Relaxed structures: Cu2ZnGeS4

The amount of Cl in Cu2ZnGeS4 was varied, by putting it in place of one S atom in cells of 64, 40 and 16 atoms. In each cell the atoms and the lattice relaxed.

Cu2ZnGeS4 (I-42m), relaxed in LDA (VASP):
{"group": "I-42m", "cell": {"a": 5.217, "c": 10.457}, "sites": [["Cu", "4d", 0, 0.5, 0.25], ["Ge", "2b", 0, 0, 0.5], ["S", "8i", 0.2455, 0.2455, 0.6293], ["Zn", "2a", 0, 0, 0]]}

Cu2ZnGeS4 (I-42m), relaxed in PBE0-1/3 (our DFT code):
{"group": "I-42m", "cell": {"a": 5.294, "c": 10.74}, "sites": [["Cu", "4d", 0, 0.5, 0.25], ["Ge", "2b", 0, 0, 0.5], ["S", "8i", 0.2392, 0.2392, 0.6237], ["Zn", "2a", 0, 0, 0]]}

Cu2ZnGeS4 (I-42m), relaxed in WC (SIESTA):
{"group": "I-42m", "cell": {"a": 5.282, "c": 10.626}, "sites": [["Cu", "4d", 0, 0.5, 0.25], ["Ge", "2b", 0, 0, 0.5], ["S", "8i", 0.2446, 0.2446, 0.6294], ["Zn", "2a", 0, 0, 0]]}

Cl substituting for S in Cu2ZnGeS4 (I-42m), 3.12% Cl, spin-polarized, relaxed in r2SCAN (our DFT code):
64
Lattice="0.0456 -10.5928 -0.0253 -10.5928 0.0456 0.0253 0.0253 -0.0253 -10.6551" pbc="T T T"
Ge -2.604 -7.953 -10.664
Ge -2.579 -2.695 -10.652
Zn 0.066 -10.575 -10.64
Ge -7.924 -7.896 -10.634
Zn -5.292 -5.294 -10.615
Zn 0.021 -5.294 -10.643
Ge -7.913 -2.624 -10.639
Zn -5.122 -0.151 -10.583
S -3.895 -9.217 -9.299
S -1.35 -6.659 -9.298
S -9.207 -3.878 -9.273
S -3.897 -3.929 -9.299
S -1.345 -1.377 -9.299
S -6.649 -1.333 -9.274
S -9.241 -9.171 -9.229
S -6.649 -6.58 -9.229
Cu -2.591 -10.598 -8.025
Cu -7.906 -10.542 -8.01
Cu -5.279 -7.915 -8.01
Cu 0.003 -7.922 -7.972
Cu -2.626 -5.293 -7.983
Cu -5.268 -2.637 -8
Cu 0.019 -2.648 -7.983
Cu -7.944 -5.231 -7.947
S -6.534 -9.286 -6.679
S -1.23 -9.334 -6.692
S -3.984 -6.576 -6.673
S -6.532 -3.998 -6.667
S -1.257 -4.016 -6.677
S -3.991 -1.283 -6.683
S -9.288 -6.532 -6.641
S -9.29 -1.244 -6.648
Zn -2.58 -7.937 -5.369
Zn -7.901 -7.92 -5.322
Ge -5.261 -5.291 -5.321
Ge 0.021 -5.294 -5.319
Zn -7.93 -2.648 -5.344
Zn -2.625 -2.648 -5.331
Ge -10.575 0.033 -5.296
Ge -5.278 0.005 -5.345
S -9.272 -9.258 -3.951
S -3.897 -9.338 -4.042
S -1.26 -6.581 -3.981
S -6.562 -6.549 -3.951
S -9.286 -3.968 -3.956
S -3.978 -4.016 -3.972
S -6.528 -1.331 -4.017
S -1.257 -1.296 -3.972
Cu -5.062 -7.822 -2.868
Cu -8.045 -0.166 -2.843
Cu 0.035 -7.929 -2.662
Cu -2.633 -5.309 -2.657
Cu -5.262 -2.661 -2.659
Cu -2.612 -0.012 -2.659
Cu -7.938 -5.263 -2.637
Cu -10.557 -2.595 -2.632
Cl -6.289 -9.531 -1.581
S -1.343 -9.21 -1.356
S -1.341 -3.933 -1.36
S -3.864 -1.409 -1.358
S -3.939 -6.64 -1.328
S -9.275 -6.546 -1.324
S -6.656 -3.885 -1.331
S -9.227 -1.289 -1.303

Cl substituting for S in Cu2ZnGeS4 (I-42m), 3.12% Cl, spin-polarized, relaxed in PBEsol (our DFT code):
64
Lattice="0.0393 -10.5426 -0.0205 -10.5426 0.0393 0.0205 0.0206 -0.0206 -10.5531" pbc="T T T"
Ge -2.576 -2.676 -10.55
Zn 0.055 -10.523 -10.534
Ge -7.88 -7.875 -10.548
Zn -5.271 -5.267 -10.514
Zn 0.014 -5.266 -10.542
Zn -5.103 -0.149 -10.472
S -3.892 -9.177 -9.186
S -1.34 -6.616 -9.19
S -9.179 -3.873 -9.169
S -3.895 -3.918 -9.191
S -1.333 -1.356 -9.191
S -6.617 -1.32 -9.166
S -9.21 -9.145 -9.128
S -6.61 -6.545 -9.128
Cu -7.879 -10.497 -7.928
Cu -2.588 -10.546 -7.944
Cu -5.258 -7.876 -7.928
Cu -0.001 -7.883 -7.897
Cu -2.619 -5.266 -7.906
Cu -7.911 -5.212 -7.877
Cu -5.249 -2.624 -7.924
Cu 0.014 -2.633 -7.906
S -1.241 -9.279 -6.645
S -6.522 -9.233 -6.636
S -3.959 -6.555 -6.627
S -9.24 -6.515 -6.602
S -6.515 -3.971 -6.625
S -1.266 -3.986 -6.634
S -9.239 -1.254 -6.607
S -3.966 -1.286 -6.638
Zn -7.871 -7.884 -5.274
Zn -2.575 -7.899 -5.313
Ge -5.241 -5.268 -5.269
Ge 0.015 -5.267 -5.266
Zn -7.895 -2.638 -5.293
Zn -2.617 -2.635 -5.28
Ge -5.258 0.006 -5.295
Ge -10.526 0.028 -5.248
S -3.881 -9.286 -3.978
S -6.509 -1.332 -3.957
S -9.226 -9.205 -3.895
S -1.269 -6.559 -3.922
S -6.55 -6.529 -3.895
S -3.952 -3.988 -3.915
S -9.236 -3.943 -3.902
S -1.264 -1.299 -3.915
Cu -5.063 -7.795 -2.83
Cu -7.999 -0.15 -2.809
Cu 0.028 -7.89 -2.634
Cu -2.624 -5.284 -2.631
Cu -7.904 -5.24 -2.614
Cu -10.511 -2.589 -2.611
Cu -5.24 -2.65 -2.634
Cu -2.602 -0.012 -2.634
Cl -6.292 -9.463 -1.555
S -1.329 -9.179 -1.362
S -1.328 -3.924 -1.369
S -3.864 -1.388 -1.366
S -3.931 -6.599 -1.335
S -9.24 -6.515 -1.335
S -6.616 -3.883 -1.342
S -9.195 -1.281 -1.314
Ge -2.618 -7.892 -0.009
Ge -7.902 -2.594 0.011

Cl substituting for S in Cu2ZnGeS4 (I-42m), 3.12% Cl, spin-polarized, relaxed in HSE06 (our DFT code):
64
Lattice="0.0483 -10.6492 -0.0255 -10.6492 0.0483 0.0255 0.0255 -0.0255 -10.7603" pbc="T T T"
Ge -2.616 -7.995 -10.768
Ge -2.595 -2.705 -10.757
Zn 0.066 -10.634 -10.747
Ge -7.988 -7.913 -10.72
Zn -5.315 -5.318 -10.722
Zn 0.017 -5.317 -10.749
Ge -7.954 -2.636 -10.742
Zn -5.153 -0.147 -10.703
S -3.899 -9.26 -9.42
S -1.368 -6.71 -9.415
S -9.24 -3.884 -9.389
S -3.901 -3.939 -9.415
S -6.69 -1.353 -9.395
S -1.362 -1.399 -9.415
S -9.275 -9.214 -9.343
S -6.688 -6.626 -9.343
Cu -7.939 -10.601 -8.089
Cu -5.301 -7.963 -8.089
Cu 0.009 -7.967 -8.054
Cu -2.639 -5.325 -8.061
Cu -5.293 -2.654 -8.079
Cu 0.024 -2.662 -8.061
Cu -2.647 -0.007 -8.079
Cu -7.983 -5.261 -8.028
S -1.224 -9.392 -6.733
S -6.552 -9.35 -6.718
S -9.348 -6.554 -6.684
S -4.02 -6.597 -6.713
S -1.249 -4.051 -6.719
S -6.557 -4.028 -6.708
S -4.024 -1.277 -6.726
S -9.353 -1.233 -6.688
Ge -10.587 -10.611 -5.376
Zn -7.941 -7.96 -5.376
Zn -2.595 -7.98 -5.42
Ge -5.29 -5.314 -5.376
Ge 0.024 -5.324 -5.375
Zn -7.97 -2.657 -5.394
Zn -2.638 -2.663 -5.384
Ge -5.304 0.004 -5.397
S -3.933 -9.402 -4.102
S -6.547 -1.32 -4.077
S -9.331 -9.323 -4.019
S -6.579 -6.57 -4.019
S -1.253 -6.603 -4.047
S -9.347 -3.999 -4.021
S -4.011 -4.05 -4.037
S -1.251 -1.29 -4.037
Cu -5.09 -7.872 -2.888
Cu -8.077 -0.162 -2.862
Cu 0.035 -7.972 -2.691
Cu -7.978 -5.287 -2.665
Cu -2.645 -5.339 -2.684
Cu -5.291 -2.676 -2.686
Cu -10.611 -2.607 -2.658
Cu -2.624 -0.01 -2.686
Cl -6.347 -9.555 -1.558
S -3.874 -1.427 -1.352
S -1.362 -9.245 -1.344
S -3.945 -6.689 -1.317
S -9.318 -6.584 -1.317
S -6.704 -3.891 -1.318
S -1.363 -3.938 -1.349
S -9.261 -1.307 -1.292

Cl substituting for S in Cu2ZnGeS4 (I-42m), 3.12% Cl, spin-polarized, relaxed in PBE0-1/3 (our DFT code):
64
Lattice="0.0512 -10.6218 -0.0275 -10.6218 0.0512 0.0275 0.0273 -0.0273 -10.7659" pbc="T T T"
Zn 0.07 -10.608 -10.756
Ge -2.607 -7.975 -10.774
Zn 0.018 -5.303 -10.752
Ge -2.585 -2.7 -10.763
Ge -7.973 -7.883 -10.721
Zn -5.299 -5.304 -10.729
Ge -7.932 -2.627 -10.746
Zn -5.138 -0.147 -10.714
S -9.242 -9.181 -9.361
S -3.883 -9.235 -9.438
S -1.366 -6.697 -9.429
S -6.675 -6.613 -9.361
S -9.21 -3.868 -9.402
S -3.885 -3.927 -9.43
S -6.672 -1.351 -9.411
S -1.358 -1.4 -9.43
Cu -7.911 -10.572 -8.096
Cu -5.284 -7.945 -8.096
Cu 0.014 -7.945 -8.059
Cu -2.631 -5.312 -8.064
Cu 0.027 -2.654 -8.064
Cu -5.277 -2.648 -8.084
Cu -2.637 -0.008 -8.084
Cu -7.962 -5.248 -8.032
S -1.213 -9.372 -6.729
S -6.527 -9.329 -6.71
S -4.013 -6.577 -6.707
S -9.324 -6.532 -6.675
S -6.535 -4.021 -6.701
S -1.24 -4.045 -6.712
S -4.015 -1.27 -6.719
S -9.33 -1.221 -6.679
Ge -10.556 -10.581 -5.378
Zn -2.585 -7.96 -5.425
Zn -7.917 -7.939 -5.378
Ge -5.275 -5.3 -5.378
Ge 0.026 -5.312 -5.378
Zn -2.629 -2.656 -5.387
Zn -7.947 -2.649 -5.398
Ge -5.288 0.003 -5.4
S -3.922 -9.382 -4.117
S -1.244 -6.584 -4.06
S -6.526 -1.313 -4.09
S -9.306 -9.301 -4.03
S -6.555 -6.55 -4.03
S -9.323 -3.99 -4.032
S -4.002 -4.043 -4.049
S -1.242 -1.284 -4.049
Cu -5.078 -7.86 -2.883
Cu -8.047 -0.156 -2.856
Cu 0.038 -7.953 -2.694
Cu -7.954 -5.272 -2.667
Cu -2.636 -5.327 -2.685
Cu -5.276 -2.669 -2.688
Cu -10.58 -2.598 -2.657
Cu -2.616 -0.009 -2.688
Cl -6.321 -9.535 -1.562
S -1.361 -9.216 -1.334
S -3.932 -6.675 -1.308
S -9.29 -6.566 -1.303
S -6.691 -3.873 -1.306
S -1.361 -3.925 -1.339
S -3.858 -1.427 -1.343
S -9.232 -1.302 -1.28

Cl substituting for S in Cu2ZnGeS4 (I-42m), 5% Cl, spin-polarized, relaxed in r2SCAN (our DFT code):
40
Lattice="-7.9652 -2.5755 5.3601 2.6894 -7.9537 5.2982 -2.732 7.9928 5.3779" pbc="T T T"
Cu -2.476 0.119 2.488
Cu 0.032 -2.658 2.66
Cl -3.702 -1.567 3.791
S -1.202 -4.043 3.996
S -1.384 1.319 4.045
Ge 0.058 -5.328 5.343
Ge -0.052 0.036 5.344
Zn -2.503 -2.756 5.412
Zn -7.916 -2.545 5.375
Ge -5.389 0.104 5.389
Zn -2.753 2.709 5.399
S -1.286 -6.554 6.704
S 1.264 -3.979 6.696
S -4.041 -3.926 6.715
S -1.328 -1.226 6.723
S -4.032 6.605 6.683
S -6.702 -1.164 6.807
S -4.087 1.403 6.789
Cu -2.674 -5.249 8.002
Cu -0.013 -2.588 8.008
Cu -5.356 -2.546 8.007
Cu -2.715 0.073 8.014
Cu -8.073 0.115 8.106
Cu -5.373 2.747 8.084
S -4.017 -6.53 9.314
S -1.385 -3.875 9.303
S -6.734 -3.811 9.346
S -3.984 -1.292 9.343
S -1.401 1.396 9.353
S -6.742 1.469 9.387
S -9.295 4.069 9.387
Zn -5.374 -5.209 10.648
Ge -2.676 -2.593 10.647
Zn -5.352 0.074 10.701
Ge -8.022 2.763 10.729
S -3.938 -3.917 11.977
S -6.736 -1.254 12.07
S -9.307 1.485 12.073
Cu -5.445 -2.742 13.146
Cu -8.021 0.116 13.384

Cl substituting for S in Cu2ZnGeS4 (I-42m), 5% Cl, spin-polarized, relaxed in PBEsol (our DFT code):
40
Lattice="-7.9263 -2.5706 5.3063 2.672 -7.9138 5.2505 -2.7109 7.9484 5.3214" pbc="T T T"
Cu -2.484 0.109 2.471
Cu 0.029 -2.645 2.636
Cl -3.697 -1.55 3.749
S -1.21 -4.015 3.936
S -1.382 1.319 3.984
Ge 0.056 -5.305 5.292
Zn -7.878 -2.541 5.325
Ge -0.044 0.033 5.29
Ge -5.341 0.075 5.314
Zn -2.735 2.69 5.344
Zn -2.488 -2.748 5.367
S -3.999 6.577 6.636
S -1.298 -6.529 6.659
S 1.265 -3.951 6.651
S -4.016 -3.9 6.67
S -1.328 -1.229 6.678
S -4.053 1.395 6.734
S -6.674 -1.175 6.755
Cu -2.664 -5.223 7.924
Cu -0.014 -2.577 7.929
Cu -5.332 -2.54 7.931
Cu -2.697 0.07 7.937
Cu -8.031 0.106 8.022
Cu -5.344 2.723 8.001
S -4.001 -6.499 9.204
S -1.367 -3.871 9.193
S -6.684 -3.817 9.234
S -3.972 -1.281 9.228
S -1.377 1.373 9.239
S -6.695 1.439 9.27
S -9.256 4.045 9.27
Zn -5.343 -5.197 10.547
Ge -2.662 -2.585 10.543
Zn -5.322 0.065 10.593
Ge -7.979 2.737 10.62
S -3.926 -3.914 11.881
S -6.69 -1.245 11.969
S -9.267 1.455 11.97
Cu -5.405 -2.719 13.028
Cu -7.979 0.106 13.251

Cl substituting for S in Cu2ZnGeS4 (I-42m), 5% Cl, spin-polarized, relaxed in HSE06 (our DFT code):
40
Lattice="-8.0058 -2.5853 5.4111 2.7076 -7.9983 5.3482 -2.7505 8.0382 5.4295" pbc="T T T"
Cu -2.489 0.108 2.522
Cu 0.036 -2.672 2.683
Cl -3.744 -1.55 3.867
S -1.195 -4.077 4.053
S -1.378 1.316 4.107
Ge 0.06 -5.351 5.391
Zn -2.515 -2.767 5.449
Zn -7.964 -2.562 5.425
Ge -0.057 0.039 5.395
Zn -2.766 2.731 5.448
Ge -5.442 0.133 5.455
S -1.267 -6.579 6.739
S -4.064 -3.963 6.749
S 1.266 -4.019 6.735
S -4.073 6.627 6.726
S -6.722 -1.164 6.843
S -1.319 -1.225 6.759
S -4.117 1.401 6.828
Cu -2.681 -5.279 8.077
Cu -5.374 -2.562 8.08
Cu -0.008 -2.607 8.082
Cu -2.728 0.069 8.089
Cu -8.107 0.115 8.179
Cu -5.404 2.761 8.158
S -4.032 -6.568 9.426
S -1.405 -3.881 9.415
S -6.786 -3.808 9.46
S -3.991 -1.311 9.457
S -1.427 1.418 9.47
S -6.79 1.493 9.5
S -9.332 4.081 9.501
Ge -2.69 -2.607 10.749
Zn -5.404 -5.223 10.753
Zn -5.38 0.078 10.803
Ge -8.063 2.782 10.828
S -3.943 -3.918 12.072
S -6.785 -1.273 12.158
S -9.342 1.514 12.163
Cu -5.462 -2.748 13.281
Cu -8.067 0.121 13.512

Cl substituting for S in Cu2ZnGeS4 (I-42m), 5% Cl, spin-polarized, relaxed in PBE0-1/3 (our DFT code):
40
Lattice="-7.9856 -2.573 5.4151 2.703 -7.9779 5.3472 -2.7493 8.0207 5.4349" pbc="T T T"
Cu -2.485 0.1 2.531
Cu 0.036 -2.664 2.683
Cl -3.725 -1.551 3.868
S -1.186 -4.071 4.063
S -1.376 1.312 4.122
Ge 0.061 -5.338 5.392
Zn -2.507 -2.758 5.447
Zn -7.942 -2.552 5.425
Ge -0.06 0.043 5.399
Ge -5.441 0.147 5.463
Zn -2.764 2.728 5.451
S -1.256 -6.56 6.732
S -4.055 -3.953 6.741
S 1.26 -4.012 6.726
S -4.07 6.61 6.719
S -1.314 -1.217 6.751
S -6.703 -1.149 6.835
S -4.119 1.397 6.82
Cu -2.672 -5.265 8.078
Cu -0.007 -2.599 8.084
Cu -5.359 -2.55 8.081
Cu -2.725 0.07 8.09
Cu -8.088 0.122 8.187
Cu -5.397 2.76 8.163
S -4.022 -6.547 9.443
S -1.407 -3.863 9.428
S -6.777 -3.783 9.476
S -3.98 -1.306 9.473
S -1.432 1.42 9.486
S -6.78 1.5 9.52
S -9.307 4.076 9.519
Zn -5.396 -5.199 10.757
Ge -2.685 -2.596 10.752
Zn -5.369 0.083 10.81
Ge -8.046 2.782 10.837
S -3.932 -3.898 12.065
S -6.773 -1.267 12.157
S -9.319 1.521 12.162
Cu -5.44 -2.727 13.295
Cu -8.052 0.126 13.519

Cl substituting for S in Cu2ZnGeS4 (I-42m), 12.5% Cl, relaxed in r2SCAN (our DFT code):
16
Lattice="-2.7535 2.7535 5.4351 2.6612 -2.6612 5.3432 5.2678 5.2678 0" pbc="T T T"
Ge 2.63 2.638 0.027
S 1.28 1.337 1.407
S 3.931 3.987 1.407
Cu 2.613 0.022 2.705
Cu 5.246 2.654 2.705
Cl 1.48 3.788 3.861
S 3.96 1.308 4.011
S 1.233 -1.233 4.055
S -1.389 1.389 4.119
Zn 2.624 -2.624 5.373
Ge -0.063 0.063 5.404
Zn 2.706 2.562 5.466
S 1.17 1.388 6.801
S 3.88 4.098 6.801
Cu 2.42 -0.141 7.889
Cu 5.409 2.848 7.889

Cl substituting for S in Cu2ZnGeS4 (I-42m), 12.5% Cl, relaxed in PBEsol (our DFT code):
16
Lattice="-2.7293 2.7293 5.362 2.6541 -2.6541 5.2878 5.2489 5.2489 0" pbc="T T T"
S 1.278 1.319 1.401
S 3.93 3.97 1.401
Cu 2.606 0.015 2.673
Cu 5.234 2.643 2.673
Cl 1.455 3.794 3.826
S 3.93 1.319 3.939
S 1.253 -1.253 3.982
S -1.376 1.376 4.039
Zn 2.623 -2.623 5.308
Ge -0.047 0.047 5.338
Ge 5.269 -0.02 5.3
Zn 2.703 2.546 5.416
S 1.186 1.38 6.746
S 3.869 4.063 6.746
Cu 2.443 -0.128 7.806
Cu 5.377 2.806 7.806

Cl substituting for S in Cu2ZnGeS4 (I-42m), 12.5% Cl, relaxed in LDA (VASP):
16
Lattice="-2.7077 2.7077 5.3131 2.6325 -2.6325 5.239 5.2079 5.2079 0" pbc="T T T"
S 1.261 1.306 1.388
S 3.902 3.947 1.388
Cu 2.583 0.015 2.644
Cu 5.193 2.625 2.644
Cl 1.449 3.759 3.783
S 1.251 -1.251 3.936
S 3.889 1.319 3.895
S -1.37 1.37 3.991
Ge 5.229 -0.021 5.241
Zn 2.606 -2.606 5.252
Ge -0.045 0.045 5.29
Zn 2.681 2.527 5.37
S 1.185 1.377 6.693
S 3.831 4.023 6.693
Cu 2.447 -0.103 7.754
Cu 5.311 2.761 7.754

Cl substituting for S in Cu2ZnGeS4 (I-42m), 12.5% Cl, relaxed in HSE06 (our DFT code):
16
Lattice="-2.7684 2.7684 5.4499 2.7007 -2.7007 5.3832 5.292 5.292 0" pbc="T T T"
S 1.323 1.363 1.363
S 3.929 3.969 1.363
Cu 2.624 0.017 2.706
Cu 5.275 2.668 2.706
S 3.968 1.324 4.042
Cl 1.48 3.812 3.973
S 1.235 -1.235 4.103
S -1.366 1.366 4.167
Ge 5.309 -0.017 5.348
Zn 2.659 -2.659 5.41
Ge -0.049 0.049 5.44
Zn 2.727 2.565 5.527
S 1.186 1.341 6.835
S 3.951 4.106 6.835
Cu 2.478 -0.193 7.941
Cu 5.485 2.814 7.941

Cl substituting for S in Cu2ZnGeS4 (I-42m), 12.5% Cl, relaxed in WC (SIESTA):
16
Lattice="-2.7417 2.7417 5.4148 2.6671 -2.6671 5.3409 5.2744 5.2744 0" pbc="T T T"
Ge 2.636 2.639 0.013
S 1.283 1.322 1.422
S 3.953 3.991 1.422
Cu 2.614 0.013 2.702
Cu 5.262 2.661 2.702
Cl 1.452 3.822 3.866
S 1.264 -1.264 4.018
S 3.953 1.321 3.967
S -1.389 1.389 4.071
Zn 2.637 -2.637 5.366
Ge -0.049 0.049 5.386
Zn 2.73 2.545 5.472
S 1.191 1.392 6.815
S 3.883 4.083 6.815
Cu 2.457 -0.125 7.881
Cu 5.399 2.817 7.881
